Relaxed structures from a DFT study of Al on Ta's site in Ta3N5 (Cmcm)

They can include metastable forms and reference structures, such as a clean host or a free molecule. Learned potentials proposed many of the starting structures, and made any amorphous part.

A periodic cell (AlN50Ta29, charge +2), relaxed in r2SCAN:
80
Lattice="0 -10.2616 0 0 0 10.2984 -9.6807 -5.1308 0" pbc="T T T"
Ta -9.674 -6.741 0.548
Ta -7.708 -11.631 0.595
Ta -3.868 -11.612 0.634
Ta -5.799 -6.481 0.624
Ta -1.961 -6.498 0.599
N 0.001 -7.218 0.68
N -5.804 -12.219 0.761
N -7.727 -7.069 0.806
N -3.872 -7.092 0.76
N -1.95 -1.945 0.799
N -7.748 -9.782 1.203
N -3.87 -9.761 1.231
N -5.809 -4.628 1.231
N -1.936 -4.649 1.204
N -0.003 -10.032 1.894
N -7.752 -12.619 2.582
Ta -7.751 -8.278 2.585
Ta -3.894 -8.224 2.582
Ta -0.002 -8.039 2.606
N -5.789 -7.577 2.58
N -1.925 -7.466 2.579
Ta -5.801 -3.097 2.587
Ta -1.946 -3.15 2.584
N -0.002 -2.559 2.553
N -3.891 -2.446 2.584
N -0.006 -10.034 3.162
N -3.849 -9.766 3.919
N -5.819 -4.637 3.925
N -7.782 -9.792 3.954
N -1.887 -4.66 3.956
N -7.736 -7.069 4.347
N -5.819 -12.222 4.408
N -3.859 -7.096 4.403
N -1.943 -1.943 4.355
Ta -3.873 -11.615 4.526
N 0 -7.281 4.503
Ta -5.801 -6.489 4.532
Ta -7.737 -11.662 4.583
Ta -9.679 -6.644 4.647
Ta -1.937 -6.531 4.574
Ta -7.711 -8.895 5.77
Ta -3.835 -8.884 5.765
Ta -1.968 -3.762 5.77
Ta -5.837 -3.748 5.769
N -5.818 -8.28 5.915
N -9.675 -8.206 5.888
N -3.854 -3.153 5.917
N -7.753 -13.43 5.959
Al 0 -8.679 6.003
N -1.924 -8.299 5.959
N -9.679 -5.464 6.213
N -7.709 -10.724 6.403
N -3.865 -10.734 6.367
N -5.814 -5.6 6.367
N -1.984 -5.592 6.399
N -5.758 -12.925 7.725
Ta -7.628 -12.275 7.696
Ta -3.82 -12.233 7.718
N -3.916 -7.804 7.729
N 0 -7.802 7.728
N -7.801 -7.746 7.724
Ta -5.842 -7.107 7.712
Ta -2.037 -7.141 7.694
Ta -9.669 -6.91 7.68
N -1.871 -2.61 7.725
N -7.727 -10.731 9.066
N -3.878 -10.73 9.086
N -5.788 -5.602 9.079
N -1.949 -5.601 9.064
N -9.678 -5.518 9.234
Ta -0.002 -8.697 9.44
N -7.707 -13.419 9.523
N -5.831 -8.273 9.535
N -1.968 -8.286 9.523
N -3.85 -3.15 9.532
N -9.678 -8.246 9.562
Ta -7.727 -8.902 9.656
Ta -3.9 -8.883 9.685
Ta -5.784 -3.761 9.688
Ta -1.963 -3.771 9.655

A periodic cell (AlN50Ta29, charge +2), relaxed in HSE06:
80
Lattice="0 -10.2616 0 0 0 10.2984 -9.6807 -5.1308 0" pbc="T T T"
Ta -7.698 -11.66 0.608
Ta -3.872 -11.636 0.631
Ta -5.804 -6.507 0.633
Ta -1.977 -6.527 0.612
N -0.001 -7.118 0.728
Ta -9.677 -6.498 0.681
N -5.803 -12.26 0.776
N -7.75 -7.119 0.774
N -3.879 -7.128 0.771
N -1.934 -1.989 0.777
N -7.694 -9.816 1.237
N -3.856 -9.795 1.234
N -0.001 -9.777 1.22
N -5.826 -4.663 1.234
N -2 -4.682 1.238
Ta -0.009 -8.161 2.458
N -0.001 -2.526 2.523
N -7.755 -12.696 2.575
Ta -7.672 -8.315 2.553
Ta -3.873 -8.272 2.589
N -5.789 -7.606 2.57
N -1.931 -7.557 2.568
Ta -2.028 -3.181 2.555
Ta -5.833 -3.145 2.593
N -3.899 -2.475 2.582
N -0.006 -9.97 3.868
N -3.849 -9.788 3.948
N -7.742 -9.784 3.965
N -5.841 -4.661 3.95
N -1.924 -4.651 3.964
N -5.819 -12.245 4.395
N -0.003 -7.18 4.381
N -7.716 -7.128 4.36
N -3.864 -7.114 4.386
N -1.966 -1.992 4.368
Ta 0 -1.71 4.367
Ta -7.739 -11.649 4.559
Ta -3.89 -11.639 4.556
Ta -5.788 -6.511 4.565
Ta -1.938 -6.516 4.556
N -9.678 -15.149 5.114
Ta -7.704 -8.889 5.791
Ta -3.815 -8.889 5.78
Ta -5.861 -3.755 5.782
Ta -1.973 -3.756 5.791
Al -9.679 -13.448 5.948
N -5.798 -8.289 5.934
N -3.873 -3.163 5.931
N -7.743 -13.376 5.957
N -1.935 -8.244 5.957
N -9.673 -8.133 5.975
N -3.843 -10.752 6.379
N -7.759 -10.726 6.391
N -5.829 -5.621 6.38
N -1.931 -5.594 6.389
N -5.788 -12.961 7.746
Ta -7.681 -12.268 7.739
Ta -3.865 -12.272 7.735
Ta -5.794 -7.145 7.737
Ta -1.978 -7.135 7.74
N -9.678 -12.908 7.773
N -7.724 -7.851 7.781
N -3.882 -7.83 7.755
N -1.946 -2.711 7.772
Ta -9.672 -7.31 7.974
N -9.678 -5.652 9.007
N -3.868 -10.758 9.101
N -7.668 -10.746 9.101
N -5.807 -5.629 9.099
N -1.996 -5.613 9.1
N -7.742 -13.423 9.541
N -1.93 -8.292 9.543
Ta -0.001 -8.876 9.606
N -9.678 -8.361 9.581
N -5.782 -8.297 9.564
N -3.893 -3.167 9.559
Ta -7.658 -8.916 9.708
Ta -3.861 -8.908 9.697
Ta -5.818 -3.783 9.697
Ta -2.023 -3.786 9.712

A periodic cell (AlN50Ta29, charge +1, net moment 1 μB), relaxed in HSE06:
80
Lattice="0 -10.2616 0 0 0 10.2984 -9.6807 -5.1308 0" pbc="T T T"
Ta -7.725 -11.67 0.624
Ta -3.878 -11.641 0.633
Ta -5.797 -6.513 0.636
Ta -1.947 -6.537 0.626
N -0.001 -7.147 0.741
Ta -9.677 -6.511 0.674
N -5.812 -12.264 0.774
N -7.743 -7.121 0.766
N -3.869 -7.131 0.772
N -1.941 -1.99 0.768
N -7.714 -9.818 1.238
N -3.858 -9.797 1.237
N -0.001 -9.794 1.192
N -5.825 -4.667 1.236
N -1.978 -4.685 1.238
Ta -0.01 -8.23 2.544
N -0.001 -2.495 2.506
N -7.757 -12.689 2.579
Ta -7.688 -8.303 2.555
Ta -3.868 -8.27 2.59
N -5.789 -7.606 2.566
N -1.928 -7.551 2.576
Ta -2.013 -3.169 2.557
Ta -5.838 -3.141 2.594
N -3.898 -2.473 2.573
N -0.001 -9.929 3.819
N -3.852 -9.788 3.949
N -7.753 -9.788 3.959
N -5.833 -4.658 3.95
N -1.916 -4.654 3.958
N -7.716 -7.151 4.349
N -5.812 -12.24 4.392
N -0.003 -7.181 4.405
N -3.871 -7.108 4.386
Ta -9.679 -6.735 4.367
N -1.965 -2.016 4.354
Ta -7.74 -11.649 4.569
Ta -3.877 -11.64 4.554
Ta -5.801 -6.508 4.562
Ta -1.939 -6.515 4.564
N -0.002 -10.046 5.157
Ta -7.72 -8.873 5.777
Ta -3.82 -8.884 5.779
Ta -5.857 -3.75 5.784
Ta -1.956 -3.741 5.776
Al 0 -8.378 5.94
N -5.804 -8.288 5.933
N -3.867 -3.161 5.93
N -7.727 -13.358 5.957
N -1.951 -8.224 5.958
N -9.673 -8.097 5.972
N -3.837 -10.75 6.378
N -7.771 -10.713 6.392
N -5.837 -5.62 6.38
N -1.916 -5.58 6.391
N -5.786 -12.962 7.748
Ta -7.692 -12.268 7.732
Ta -3.863 -12.275 7.736
Ta -5.797 -7.147 7.739
Ta -1.968 -7.135 7.731
N -9.678 -12.908 7.76
N -7.723 -7.854 7.783
N -3.885 -7.829 7.759
N -1.948 -2.712 7.775
Ta -9.672 -7.306 7.965
N -9.677 -5.649 8.984
N -7.678 -10.752 9.102
N -3.872 -10.759 9.1
N -5.803 -5.63 9.1
N -1.987 -5.619 9.102
N -7.743 -13.426 9.535
N -1.93 -8.296 9.537
Ta -0.002 -8.882 9.626
N -9.678 -8.366 9.576
N -5.782 -8.302 9.566
N -3.893 -3.172 9.56
Ta -7.662 -8.926 9.708
Ta -3.859 -8.908 9.697
Ta -5.822 -3.781 9.698
Ta -2.019 -3.796 9.713

A periodic cell (AlN50Ta29), relaxed in HSE06:
80
Lattice="0 -10.2616 0 0 0 10.2984 -9.6807 -5.1308 0" pbc="T T T"
Ta -7.743 -11.677 0.639
Ta -3.882 -11.646 0.636
Ta -5.791 -6.518 0.639
Ta -1.928 -6.545 0.64
N -0.001 -7.158 0.739
Ta -9.676 -6.522 0.67
N -5.816 -12.267 0.769
N -7.739 -7.122 0.758
N -3.864 -7.135 0.767
N -1.945 -1.99 0.76
N -9.68 -14.938 1.171
N -7.728 -9.817 1.237
N -3.859 -9.8 1.236
N -5.822 -4.67 1.235
N -1.963 -4.684 1.236
N -0.002 -2.478 2.496
N -7.747 -12.677 2.578
Ta -7.704 -8.286 2.557
Ta -3.865 -8.269 2.591
Ta -0.01 -8.292 2.613
N -5.788 -7.599 2.56
N -1.939 -7.538 2.58
Ta -1.998 -3.151 2.557
Ta -5.841 -3.139 2.597
N -3.898 -2.464 2.564
N -0.001 -9.88 3.806
N -3.857 -9.788 3.949
N -5.826 -4.657 3.949
N -1.918 -4.655 3.949
N -7.754 -9.788 3.951
N -7.708 -7.164 4.343
N -1.971 -2.029 4.348
N -5.806 -12.241 4.393
N -0.004 -7.164 4.422
N -3.878 -7.11 4.391
Ta -9.677 -6.658 4.397
Ta -7.74 -11.648 4.569
Ta -3.866 -11.64 4.556
Ta -5.81 -6.506 4.563
Ta -1.942 -6.514 4.559
N -0.007 -10.097 5.236
Ta -7.726 -8.866 5.763
Ta -3.821 -8.88 5.778
Ta -5.855 -3.746 5.784
Ta -1.949 -3.735 5.762
Al 0 -8.417 5.927
N -5.805 -8.29 5.935
N -3.865 -3.163 5.932
N -7.72 -13.349 5.952
N -1.958 -8.215 5.955
N -9.674 -8.092 5.97
N -7.77 -10.707 6.391
N -3.834 -10.75 6.377
N -5.84 -5.619 6.38
N -1.914 -5.574 6.39
N -5.787 -12.964 7.747
N -9.677 -12.906 7.748
Ta -7.701 -12.268 7.726
Ta -3.861 -12.277 7.736
Ta -5.798 -7.149 7.74
Ta -1.96 -7.134 7.723
N -7.722 -7.853 7.782
N -3.885 -7.829 7.76
N -1.949 -2.709 7.774
Ta -9.673 -7.303 7.957
N -9.677 -5.648 8.969
N -7.68 -10.756 9.1
N -3.876 -10.76 9.098
N -5.801 -5.631 9.098
N -1.985 -5.622 9.101
N -7.744 -13.429 9.53
N -1.929 -8.298 9.531
Ta -0.002 -8.884 9.64
N -9.678 -8.369 9.57
N -5.782 -8.307 9.564
N -3.893 -3.176 9.558
Ta -7.665 -8.936 9.706
Ta -3.856 -8.908 9.697
Ta -5.825 -3.78 9.699
Ta -2.017 -3.805 9.712

A periodic cell (AlN50Ta29, charge -2), relaxed in HSE06:
80
Lattice="0 -10.2616 0 0 0 10.2984 -9.6807 -5.1308 0" pbc="T T T"
Ta -7.751 -11.633 0.613
Ta -3.868 -11.639 0.61
Ta -9.678 -6.495 0.618
Ta -5.805 -6.51 0.611
Ta -1.919 -6.506 0.613
N 0 -7.1 0.749
N -5.807 -12.244 0.763
N -7.743 -7.105 0.764
N -3.874 -7.114 0.762
N -1.941 -1.974 0.765
N -7.744 -9.782 1.218
N -3.881 -9.786 1.215
N -0.003 -9.78 1.22
N -5.807 -4.655 1.215
N -1.94 -4.651 1.217
N -7.743 -12.702 2.57
Ta -3.88 -8.252 2.576
Ta -0.012 -8.282 2.627
Ta -7.768 -8.25 2.582
N -5.808 -7.571 2.57
N -1.942 -7.575 2.569
Ta -5.824 -3.121 2.58
Ta -1.936 -3.12 2.584
N -0.003 -2.453 2.566
N -3.876 -2.438 2.573
N -7.736 -9.78 3.936
N -3.865 -9.79 3.926
N 0.001 -9.742 3.947
N -5.814 -4.658 3.927
N -1.946 -4.649 3.935
N -5.815 -12.252 4.386
N -7.745 -7.094 4.376
N -3.869 -7.119 4.382
N -0.002 -7.046 4.354
N -1.936 -1.966 4.38
Ta -7.778 -11.661 4.548
Ta -3.869 -11.643 4.538
Ta -5.808 -6.51 4.54
Ta -1.903 -6.529 4.55
Ta -9.678 -6.418 4.571
Ta -7.741 -8.895 5.755
Ta -3.808 -8.881 5.759
Al 0 -8.9 5.781
Ta -1.935 -3.761 5.754
Ta -5.87 -3.747 5.763
N -7.787 -13.428 5.904
N -9.676 -8.301 5.911
N -5.795 -8.284 5.912
N -1.89 -8.298 5.904
N -3.877 -3.155 5.911
N -7.728 -10.742 6.375
N -3.853 -10.744 6.364
N -9.676 -5.603 6.387
N -5.821 -5.612 6.364
N -1.945 -5.611 6.374
N -5.812 -12.967 7.713
Ta -7.765 -12.301 7.699
Ta -3.859 -12.283 7.706
N -7.737 -7.819 7.725
N -3.862 -7.839 7.72
Ta -5.798 -7.153 7.708
Ta -1.892 -7.173 7.701
Ta -9.67 -7.081 7.661
N -1.933 -2.684 7.721
N -9.677 -12.953 7.762
N -7.751 -10.745 9.079
N -3.88 -10.745 9.075
N -9.676 -5.609 9.095
N -5.794 -5.613 9.075
N -1.925 -5.614 9.079
N -7.732 -13.42 9.537
N -9.679 -8.29 9.546
N -5.808 -8.283 9.529
N -1.942 -8.29 9.538
N -3.869 -3.153 9.526
Ta -7.766 -8.89 9.669
Ta -3.877 -8.89 9.675
Ta -0.002 -8.88 9.666
Ta -5.809 -3.76 9.679
Ta -1.921 -3.761 9.671

A periodic cell (AlN50Ta29, charge -1, net moment 1 μB), relaxed in HSE06:
80
Lattice="0 -10.2616 0 0 0 10.2984 -9.6807 -5.1308 0" pbc="T T T"
Ta -7.733 -11.623 0.607
Ta -3.864 -11.63 0.61
Ta -9.677 -6.497 0.622
Ta -5.808 -6.503 0.611
Ta -1.936 -6.494 0.608
N -9.679 -12.227 0.744
N -5.801 -12.238 0.763
N -7.746 -7.102 0.773
N -3.878 -7.107 0.762
N -1.936 -1.97 0.774
N -7.746 -9.775 1.212
N -3.874 -9.779 1.217
N -0.002 -9.775 1.235
N -5.81 -4.648 1.216
N -1.935 -4.644 1.21
N -7.741 -12.667 2.568
Ta -7.757 -8.262 2.577
Ta -3.877 -8.251 2.576
Ta -0.008 -8.231 2.576
N -5.802 -7.582 2.574
N -1.94 -7.534 2.565
Ta -5.822 -3.12 2.579
Ta -1.94 -3.13 2.577
N -3.878 -2.451 2.578
N 0 -2.455 2.568
N -9.678 -14.965 3.767
N -7.777 -9.807 3.939
N -3.859 -9.792 3.928
N -5.817 -4.66 3.929
N -1.9 -4.674 3.937
N -5.82 -12.253 4.398
N -0.002 -7.231 4.427
N -7.735 -7.125 4.376
N -3.862 -7.122 4.392
N -1.941 -1.994 4.379
Ta -3.866 -11.645 4.535
Ta -5.808 -6.511 4.54
Ta -7.764 -11.684 4.558
Ta -1.916 -6.55 4.555
Ta -9.676 -6.515 4.579
Ta -7.732 -8.905 5.753
Ta -3.817 -8.893 5.765
Ta -5.86 -3.759 5.769
Ta -1.944 -3.773 5.752
N -7.763 -13.436 5.941
N -9.676 -8.255 5.897
N -5.802 -8.293 5.919
N -1.915 -8.303 5.942
N -3.87 -3.166 5.917
Al 0 -8.79 5.964
N -9.676 -5.548 6.304
N -3.856 -10.752 6.362
N -7.741 -10.748 6.375
N -5.819 -5.621 6.364
N -1.938 -5.618 6.374
N -5.798 -12.957 7.723
Ta -7.728 -12.293 7.711
Ta -3.85 -12.276 7.71
N -7.753 -7.802 7.719
N -3.878 -7.83 7.731
Ta -1.934 -7.163 7.712
Ta -5.811 -7.146 7.712
Ta -9.671 -7.045 7.667
N -1.92 -2.664 7.715
N -9.679 -12.958 7.76
N -7.745 -10.734 9.076
N -3.873 -10.739 9.081
N -9.676 -5.582 9.088
N -5.801 -5.608 9.081
N -1.932 -5.602 9.076
N -7.729 -13.408 9.54
N -9.679 -8.252 9.525
N -5.818 -8.278 9.532
N -1.947 -8.277 9.542
N -3.86 -3.148 9.528
Ta -7.766 -8.881 9.666
Ta -3.885 -8.884 9.679
Ta -0.002 -8.851 9.662
Ta -5.8 -3.755 9.682
Ta -1.921 -3.751 9.667

A periodic cell (AlN50Ta29, charge +2), relaxed in DD-RSH-CAM:
80
Lattice="0 -10.2616 0 0 0 10.2984 -9.6807 -5.1308 0" pbc="T T T"
Ta -7.695 -11.658 0.61
Ta -3.871 -11.633 0.632
Ta -5.801 -6.508 0.635
Ta -1.974 -6.528 0.615
N -9.679 -12.25 0.738
Ta -9.676 -6.503 0.678
N -5.802 -12.261 0.777
N -7.747 -7.121 0.775
N -3.876 -7.13 0.773
N -1.935 -1.989 0.779
N -7.687 -9.816 1.236
N -3.855 -9.794 1.234
N 0 -9.778 1.215
N -5.826 -4.665 1.231
N -2.003 -4.683 1.235
Ta -0.006 -8.165 2.457
N -9.679 -7.653 2.522
N -7.748 -12.701 2.576
Ta -7.665 -8.317 2.554
Ta -3.869 -8.276 2.592
N -5.784 -7.609 2.571
N -1.93 -7.561 2.571
Ta -2.03 -3.185 2.555
Ta -5.83 -3.149 2.592
N -3.897 -2.477 2.58
N -0.004 -9.972 3.871
N -7.739 -9.785 3.967
N -3.847 -9.79 3.951
N -5.839 -4.661 3.951
N -1.925 -4.652 3.966
N -5.817 -12.249 4.393
N -0.001 -7.182 4.387
N -7.712 -7.129 4.36
N -3.863 -7.116 4.386
Ta -9.678 -6.839 4.374
N -1.966 -1.994 4.366
Ta -7.737 -11.65 4.558
Ta -3.887 -11.64 4.556
Ta -5.787 -6.508 4.567
Ta -1.936 -6.516 4.556
N -9.678 -15.146 5.104
Ta -7.708 -8.887 5.792
Ta -3.817 -8.887 5.78
Ta -5.863 -3.755 5.783
Ta -1.975 -3.756 5.793
N -5.801 -8.287 5.938
Al 0 -8.32 5.944
N -3.875 -3.161 5.934
N -7.745 -13.375 5.958
N -1.935 -8.243 5.959
N -9.675 -8.134 5.976
N -7.761 -10.725 6.391
N -3.844 -10.75 6.378
N -5.831 -5.62 6.381
N -1.932 -5.594 6.39
N -5.793 -12.959 7.745
Ta -7.683 -12.265 7.737
Ta -3.869 -12.268 7.734
Ta -5.797 -7.141 7.738
Ta -1.982 -7.133 7.739
N -7.725 -7.845 7.782
N -3.884 -7.827 7.756
N 0 -7.781 7.764
N -1.952 -2.705 7.773
Ta -9.675 -7.306 7.975
N -9.68 -5.642 9.005
N -3.868 -10.758 9.102
N -7.671 -10.747 9.101
N -5.81 -5.627 9.102
N -1.997 -5.614 9.102
N -7.744 -13.42 9.54
N -1.932 -8.291 9.542
Ta -0.004 -8.874 9.6
N -9.68 -8.362 9.575
N -5.784 -8.297 9.563
N -3.894 -3.166 9.557
Ta -7.661 -8.917 9.703
Ta -3.864 -8.909 9.695
Ta -5.821 -3.781 9.694
Ta -2.024 -3.786 9.707

A periodic cell (AlN50Ta29, charge +1, net moment 1 μB), relaxed in DD-RSH-CAM:
80
Lattice="0 -10.2616 0 0 0 10.2984 -9.6807 -5.1308 0" pbc="T T T"
Ta -7.724 -11.67 0.625
Ta -3.877 -11.641 0.635
Ta -5.796 -6.513 0.637
Ta -1.947 -6.538 0.627
N -0.001 -7.148 0.742
Ta -9.676 -6.512 0.678
N -5.812 -12.265 0.775
N -7.743 -7.123 0.767
N -3.869 -7.132 0.773
N -1.941 -1.991 0.77
N -7.713 -9.819 1.238
N -3.858 -9.798 1.236
N -0.001 -9.794 1.192
N -5.826 -4.668 1.235
N -1.979 -4.686 1.238
Ta -0.011 -8.231 2.543
N -0.001 -2.494 2.508
N -7.757 -12.69 2.579
Ta -7.688 -8.305 2.555
Ta -3.868 -8.273 2.59
N -5.789 -7.608 2.566
N -1.928 -7.552 2.576
Ta -2.014 -3.171 2.557
Ta -5.839 -3.144 2.594
N -3.898 -2.475 2.573
N -0.001 -9.93 3.818
N -3.852 -9.789 3.95
N -7.752 -9.788 3.96
N -5.833 -4.659 3.951
N -1.916 -4.655 3.958
N -7.716 -7.151 4.348
N -5.812 -12.241 4.391
N -0.003 -7.183 4.405
N -3.871 -7.11 4.385
Ta -9.679 -6.732 4.367
N -1.965 -2.016 4.354
Ta -7.74 -11.649 4.568
Ta -3.877 -11.641 4.554
Ta -5.801 -6.508 4.562
Ta -1.939 -6.515 4.563
N -0.003 -10.041 5.153
Ta -7.72 -8.872 5.778
Ta -3.819 -8.884 5.78
Ta -5.858 -3.75 5.785
Ta -1.956 -3.74 5.777
Al 0 -8.379 5.938
N -5.804 -8.286 5.934
N -3.867 -3.16 5.932
N -7.729 -13.358 5.957
N -1.95 -8.224 5.959
N -9.673 -8.093 5.974
N -7.77 -10.712 6.392
N -3.837 -10.749 6.377
N -5.837 -5.619 6.38
N -1.917 -5.579 6.39
N -5.787 -12.96 7.747
Ta -7.692 -12.266 7.731
Ta -3.862 -12.273 7.736
Ta -5.796 -7.145 7.739
Ta -1.967 -7.133 7.731
N -9.678 -12.912 7.755
N -7.722 -7.852 7.784
N -3.884 -7.826 7.759
N -1.948 -2.709 7.776
Ta -9.672 -7.305 7.968
N -9.677 -5.649 8.987
N -7.678 -10.752 9.103
N -3.872 -10.758 9.101
N -5.803 -5.629 9.1
N -1.987 -5.619 9.103
N -7.744 -13.425 9.533
N -1.929 -8.294 9.535
Ta -0.002 -8.883 9.624
N -9.678 -8.366 9.576
N -5.781 -8.302 9.565
N -3.894 -3.171 9.559
Ta -7.661 -8.927 9.706
Ta -3.858 -8.908 9.696
Ta -5.823 -3.781 9.696
Ta -2.02 -3.796 9.711

A periodic cell (AlN50Ta29), relaxed in DD-RSH-CAM:
80
Lattice="0 -10.2616 0 0 0 10.2984 -9.6807 -5.1308 0" pbc="T T T"
Ta -7.742 -11.677 0.64
Ta -3.882 -11.646 0.638
Ta -5.79 -6.518 0.64
Ta -1.928 -6.545 0.641
N -0.001 -7.159 0.739
Ta -9.675 -6.522 0.674
N -5.816 -12.268 0.769
N -7.738 -7.123 0.76
N -3.864 -7.136 0.768
N -1.945 -1.99 0.761
N -9.68 -14.938 1.172
N -7.728 -9.818 1.237
N -3.858 -9.801 1.236
N -5.823 -4.671 1.234
N -1.964 -4.684 1.236
N -0.002 -2.479 2.498
N -7.747 -12.676 2.577
Ta -7.703 -8.288 2.557
Ta -3.865 -8.271 2.591
Ta -0.011 -8.291 2.611
N -5.788 -7.601 2.56
N -1.94 -7.536 2.579
Ta -1.998 -3.153 2.558
Ta -5.842 -3.142 2.597
N -3.898 -2.467 2.564
N -0.001 -9.882 3.805
N -3.857 -9.79 3.949
N -1.918 -4.655 3.95
N -7.753 -9.79 3.952
N -5.827 -4.659 3.95
N -7.707 -7.165 4.343
N -1.972 -2.03 4.348
N -5.807 -12.242 4.393
N -0.004 -7.167 4.422
N -3.877 -7.112 4.391
Ta -9.677 -6.657 4.396
Ta -7.74 -11.648 4.568
Ta -3.866 -11.641 4.556
Ta -5.81 -6.506 4.563
Ta -1.943 -6.514 4.559
N -0.008 -10.092 5.231
Ta -7.726 -8.866 5.764
Ta -3.82 -8.88 5.778
Ta -5.856 -3.746 5.785
Ta -1.95 -3.734 5.763
Al 0 -8.416 5.925
N -5.805 -8.289 5.937
N -3.865 -3.162 5.934
N -7.722 -13.35 5.952
N -1.956 -8.215 5.956
N -9.673 -8.089 5.972
N -7.77 -10.706 6.391
N -3.834 -10.749 6.377
N -5.84 -5.618 6.38
N -1.915 -5.573 6.389
N -5.787 -12.962 7.746
N -9.677 -12.909 7.744
Ta -7.701 -12.266 7.726
Ta -3.861 -12.275 7.737
Ta -5.797 -7.147 7.741
Ta -1.959 -7.133 7.722
N -7.721 -7.851 7.783
N -3.884 -7.827 7.76
N -1.949 -2.707 7.775
Ta -9.672 -7.302 7.96
N -9.677 -5.647 8.971
N -7.68 -10.755 9.1
N -3.875 -10.76 9.099
N -5.802 -5.63 9.099
N -1.985 -5.622 9.101
N -7.744 -13.428 9.528
N -1.928 -8.297 9.529
Ta -0.003 -8.885 9.638
N -9.678 -8.369 9.57
N -5.781 -8.307 9.563
N -3.894 -3.176 9.557
Ta -7.663 -8.936 9.705
Ta -3.856 -8.908 9.696
Ta -5.827 -3.78 9.698
Ta -2.018 -3.804 9.711

A periodic cell (AlN50Ta29, charge -2), relaxed in DD-RSH-CAM:
80
Lattice="0 -10.2616 0 0 0 10.2984 -9.6807 -5.1308 0" pbc="T T T"
Ta -7.751 -11.634 0.614
Ta -3.868 -11.639 0.611
Ta -9.678 -6.495 0.619
Ta -5.804 -6.51 0.612
Ta -1.918 -6.506 0.614
N 0 -7.101 0.749
N -5.807 -12.245 0.764
N -7.743 -7.106 0.765
N -3.874 -7.115 0.763
N -1.941 -1.974 0.767
N -7.745 -9.783 1.218
N -3.881 -9.787 1.214
N -0.003 -9.781 1.219
N -5.807 -4.656 1.214
N -1.94 -4.652 1.216
N -7.743 -12.704 2.57
Ta -7.769 -8.253 2.582
Ta -3.881 -8.255 2.576
Ta -0.013 -8.284 2.627
N -5.808 -7.573 2.57
N -1.942 -7.576 2.569
Ta -5.825 -3.123 2.58
Ta -1.937 -3.123 2.584
N -0.003 -2.455 2.566
N -3.876 -2.44 2.573
N -9.68 -14.872 3.949
N -7.737 -9.78 3.937
N -3.864 -9.791 3.927
N -5.814 -4.659 3.927
N -1.945 -4.65 3.936
N -5.815 -12.253 4.385
N -7.745 -7.095 4.375
N -3.869 -7.12 4.381
N -0.002 -7.048 4.354
N -1.936 -1.967 4.378
Ta -7.778 -11.661 4.548
Ta -3.869 -11.643 4.537
Ta -5.808 -6.51 4.539
Ta -1.903 -6.529 4.549
Ta -9.678 -6.417 4.57
Ta -7.741 -8.894 5.756
Ta -3.808 -8.881 5.759
Al -0.001 -8.901 5.781
Ta -1.935 -3.761 5.755
Ta -5.87 -3.748 5.764
N -7.787 -13.428 5.905
N -9.676 -8.299 5.912
N -5.795 -8.283 5.913
N -1.89 -8.297 5.906
N -3.876 -3.154 5.912
N -7.729 -10.741 6.374
N -3.853 -10.743 6.363
N -9.676 -5.6 6.386
N -5.822 -5.611 6.364
N -1.944 -5.61 6.373
N -5.812 -12.965 7.712
Ta -7.764 -12.299 7.699
Ta -3.859 -12.281 7.706
N -7.738 -7.817 7.726
N -3.862 -7.837 7.72
Ta -5.798 -7.151 7.708
Ta -1.892 -7.17 7.7
Ta -9.67 -7.077 7.661
N -1.933 -2.682 7.722
N -9.677 -12.952 7.76
N -7.751 -10.744 9.079
N -3.879 -10.744 9.075
N -9.676 -5.607 9.095
N -5.794 -5.613 9.076
N -1.925 -5.613 9.079
N -7.732 -13.419 9.536
N -9.679 -8.289 9.546
N -5.808 -8.282 9.528
N -1.942 -8.289 9.536
N -3.869 -3.152 9.525
Ta -7.767 -8.89 9.668
Ta -3.878 -8.89 9.673
Ta -0.002 -8.879 9.664
Ta -5.809 -3.76 9.678
Ta -1.921 -3.761 9.67

A periodic cell (AlN50Ta29, charge -1, net moment 1 μB), relaxed in DD-RSH-CAM:
80
Lattice="0 -10.2616 0 0 0 10.2984 -9.6807 -5.1308 0" pbc="T T T"
Ta -7.733 -11.622 0.608
Ta -3.864 -11.63 0.611
Ta -9.676 -6.495 0.624
Ta -5.807 -6.503 0.612
Ta -1.935 -6.494 0.61
N -9.679 -12.228 0.745
N -5.801 -12.238 0.765
N -7.746 -7.102 0.775
N -3.878 -7.108 0.763
N -1.936 -1.97 0.775
N -7.746 -9.775 1.211
N -3.874 -9.779 1.217
N -0.002 -9.774 1.232
N -5.81 -4.649 1.216
N -1.935 -4.644 1.21
N -7.742 -12.667 2.567
Ta -7.758 -8.264 2.576
Ta -3.877 -8.254 2.576
Ta -0.008 -8.234 2.574
N -5.801 -7.584 2.574
N -1.939 -7.534 2.564
Ta -5.823 -3.122 2.579
Ta -1.94 -3.133 2.576
N -3.879 -2.453 2.578
N 0 -2.458 2.568
N -9.678 -14.969 3.762
N -7.778 -9.809 3.939
N -3.859 -9.794 3.928
N -5.817 -4.661 3.929
N -1.899 -4.676 3.938
N -5.821 -12.255 4.397
N -0.002 -7.24 4.43
N -7.734 -7.127 4.374
N -3.861 -7.124 4.392
N -1.942 -1.996 4.378
Ta -3.865 -11.646 4.534
Ta -5.808 -6.511 4.54
Ta -7.766 -11.686 4.557
Ta -1.915 -6.552 4.554
Ta -9.676 -6.517 4.581
Ta -7.731 -8.905 5.753
Ta -3.817 -8.893 5.766
Ta -5.861 -3.759 5.771
Ta -1.945 -3.773 5.752
N -7.763 -13.437 5.945
N -9.676 -8.25 5.897
N -5.802 -8.292 5.921
N -1.916 -8.304 5.946
N -3.869 -3.165 5.919
Al 0 -8.787 5.973
N -9.676 -5.544 6.302
N -3.856 -10.752 6.361
N -7.742 -10.748 6.375
N -5.819 -5.62 6.364
N -1.938 -5.617 6.373
N -5.798 -12.955 7.722
Ta -7.726 -12.29 7.711
Ta -3.848 -12.273 7.709
N -7.754 -7.8 7.719
N -3.879 -7.828 7.731
Ta -1.935 -7.16 7.712
Ta -5.812 -7.143 7.712
Ta -9.671 -7.041 7.668
N -1.919 -2.662 7.715
N -9.679 -12.959 7.757
N -7.745 -10.733 9.077
N -3.872 -10.738 9.081
N -9.676 -5.581 9.088
N -5.801 -5.606 9.082
N -1.932 -5.601 9.076
N -7.729 -13.406 9.538
N -9.68 -8.251 9.525
N -5.819 -8.277 9.531
N -1.947 -8.275 9.54
N -3.859 -3.146 9.527
Ta -7.767 -8.88 9.665
Ta -3.886 -8.883 9.678
Ta -0.003 -8.85 9.658
Ta -5.8 -3.754 9.681
Ta -1.921 -3.75 9.666
